Relaxed structures: MgTaPd6

In MgTaPd6, one Mg atom in 4 was replaced by Mn, Cu or In. All runs used one cell of 32 atoms, in which the atoms and the lattice relaxed.

MgTaPd6 (P4/mmm), relaxed in r2SCAN+rVV10:
{"group": "P4/mmm", "cell": {"a": 3.927, "c": 7.782}, "sites": [["Mg", "1a", 0, 0, 0], ["Pd", "1c", 0.5, 0.5, 0], ["Pd", "1d", 0.5, 0.5, 0.5], ["Pd", "4i", 0, 0.5, 0.2567], ["Ta", "1b", 0, 0, 0.5]]}

Mn substituting for Mg in MgTaPd6 (P4/mmm), 1 in 4, spin-polarized, relaxed in r2SCAN:
{"group": "I4/mmm", "cell": {"a": 7.876, "c": 15.641}, "sites": [["Mg", "2b", 0, 0, 0.5], ["Mg", "4c", 0, 0.5, 0], ["Mn", "2a", 0, 0, 0], ["Pd", "8f", 0.25, 0.25, 0.25], ["Pd", "8h", 0.2474, 0.2474, 0], ["Pd", "16n", 0, 0.2491, 0.1287], ["Pd", "16n", 0, 0.2503, 0.3717], ["Ta", "4d", 0, 0.5, 0.25], ["Ta", "4e", 0, 0, 0.2507]]}

Mn substituting for Mg in MgTaPd6 (P4/mmm), 1 in 4, spin-polarized, relaxed in PBEsol:
{"group": "I4/mmm", "cell": {"a": 7.823, "c": 15.528}, "sites": [["Mg", "2b", 0, 0, 0.5], ["Mg", "4c", 0, 0.5, 0], ["Mn", "2a", 0, 0, 0], ["Pd", "8f", 0.25, 0.25, 0.25], ["Pd", "8h", 0.2457, 0.2457, 0], ["Pd", "16n", 0, 0.2483, 0.1282], ["Pd", "16n", 0, 0.2506, 0.3723], ["Ta", "4d", 0, 0.5, 0.25], ["Ta", "4e", 0, 0, 0.251]]}

Mn substituting for Mg in MgTaPd6 (P4/mmm), 1 in 4, spin-polarized, relaxed in r2SCAN+rVV10:
{"group": "I4/mmm", "cell": {"a": 7.844, "c": 15.569}, "sites": [["Mg", "2b", 0, 0, 0.5], ["Mg", "4c", 0, 0.5, 0], ["Mn", "2a", 0, 0, 0], ["Pd", "8f", 0.25, 0.25, 0.25], ["Pd", "8h", 0.2475, 0.2475, 0], ["Pd", "16n", 0, 0.2491, 0.1283], ["Pd", "16n", 0, 0.2503, 0.3721], ["Ta", "4d", 0, 0.5, 0.25], ["Ta", "4e", 0, 0, 0.2507]]}

Cu substituting for Mg in MgTaPd6 (P4/mmm), 1 in 4, relaxed in r2SCAN:
{"group": "I4/mmm", "cell": {"a": 7.865, "c": 15.599}, "sites": [["Cu", "2a", 0, 0, 0], ["Mg", "2b", 0, 0, 0.5], ["Mg", "4c", 0, 0.5, 0], ["Pd", "8f", 0.25, 0.25, 0.25], ["Pd", "8h", 0.2452, 0.2452, 0], ["Pd", "16n", 0, 0.2484, 0.1285], ["Pd", "16n", 0, 0.2505, 0.3724], ["Ta", "4d", 0, 0.5, 0.25], ["Ta", "4e", 0, 0, 0.2511]]}

Cu substituting for Mg in MgTaPd6 (P4/mmm), 1 in 4, relaxed in PBEsol:
{"group": "I4/mmm", "cell": {"a": 7.822, "c": 15.479}, "sites": [["Cu", "2a", 0, 0, 0], ["Mg", "2b", 0, 0, 0.5], ["Mg", "4c", 0, 0.5, 0], ["Pd", "8f", 0.25, 0.25, 0.25], ["Pd", "8h", 0.2451, 0.2451, 0], ["Pd", "16n", 0, 0.2481, 0.128], ["Pd", "16n", 0, 0.2506, 0.3727], ["Ta", "4d", 0, 0.5, 0.25], ["Ta", "4e", 0, 0, 0.2511]]}

Cu substituting for Mg in MgTaPd6 (P4/mmm), 1 in 4, relaxed in r2SCAN+rVV10:
{"group": "I4/mmm", "cell": {"a": 7.835, "c": 15.522}, "sites": [["Cu", "2a", 0, 0, 0], ["Mg", "2b", 0, 0, 0.5], ["Mg", "4c", 0, 0.5, 0], ["Pd", "8f", 0.25, 0.25, 0.25], ["Pd", "8h", 0.2453, 0.2453, 0], ["Pd", "16n", 0, 0.2483, 0.1281], ["Pd", "16n", 0, 0.2505, 0.3727], ["Ta", "4d", 0, 0.5, 0.25], ["Ta", "4e", 0, 0, 0.2511]]}

In substituting for Mg in MgTaPd6 (P4/mmm), 1 in 4, relaxed in r2SCAN:
{"group": "I4/mmm", "cell": {"a": 7.892, "c": 15.71}, "sites": [["In", "2a", 0, 0, 0], ["Mg", "2b", 0, 0, 0.5], ["Mg", "4c", 0, 0.5, 0], ["Pd", "8f", 0.25, 0.25, 0.25], ["Pd", "8h", 0.2489, 0.2489, 0.5], ["Pd", "16n", 0, 0.25, 0.3711], ["Pd", "16n", 0, 0.2511, 0.1297], ["Ta", "4d", 0, 0.5, 0.25], ["Ta", "4e", 0, 0, 0.2518]]}

In substituting for Mg in MgTaPd6 (P4/mmm), 1 in 4, relaxed in PBEsol:
{"group": "I4/mmm", "cell": {"a": 7.846, "c": 15.605}, "sites": [["In", "2a", 0, 0, 0], ["Mg", "2b", 0, 0, 0.5], ["Mg", "4c", 0, 0.5, 0], ["Pd", "8f", 0.25, 0.25, 0.25], ["Pd", "8h", 0.249, 0.249, 0.5], ["Pd", "16n", 0, 0.25, 0.3714], ["Pd", "16n", 0, 0.251, 0.1294], ["Ta", "4d", 0, 0.5, 0.25], ["Ta", "4e", 0, 0, 0.2516]]}

In substituting for Mg in MgTaPd6 (P4/mmm), 1 in 4, relaxed in r2SCAN+rVV10:
{"group": "I4/mmm", "cell": {"a": 7.86, "c": 15.641}, "sites": [["In", "2a", 0, 0, 0], ["Mg", "2b", 0, 0, 0.5], ["Mg", "4c", 0, 0.5, 0], ["Pd", "8f", 0.25, 0.25, 0.25], ["Pd", "8h", 0.2488, 0.2488, 0.5], ["Pd", "16n", 0, 0.25, 0.3714], ["Pd", "16n", 0, 0.2511, 0.1294], ["Ta", "4d", 0, 0.5, 0.25], ["Ta", "4e", 0, 0, 0.2517]]}

In substituting for Mg in MgTaPd6 (P4/mmm), 1 in 4, relaxed in HSE06:
{"group": "I4/mmm", "cell": {"a": 7.886, "c": 15.723}, "sites": [["In", "2a", 0, 0, 0], ["Mg", "2b", 0, 0, 0.5], ["Mg", "4c", 0, 0.5, 0], ["Pd", "8f", 0.25, 0.25, 0.25], ["Pd", "8h", 0.2489, 0.2489, 0.5], ["Pd", "16n", 0, 0.25, 0.3704], ["Pd", "16n", 0, 0.251, 0.1302], ["Ta", "4d", 0, 0.5, 0.25], ["Ta", "4e", 0, 0, 0.2519]]}

In substituting for Mg in MgTaPd6 (P4/mmm), 1 in 4, relaxed in HISS:
{"group": "I4/mmm", "cell": {"a": 7.874, "c": 15.706}, "sites": [["In", "2a", 0, 0, 0], ["Mg", "2b", 0, 0, 0.5], ["Mg", "4c", 0, 0.5, 0], ["Pd", "8f", 0.25, 0.25, 0.25], ["Pd", "8h", 0.2491, 0.2491, 0.5], ["Pd", "16n", 0, 0.25, 0.3701], ["Pd", "16n", 0, 0.2508, 0.1304], ["Ta", "4d", 0, 0.5, 0.25], ["Ta", "4e", 0, 0, 0.2519]]}
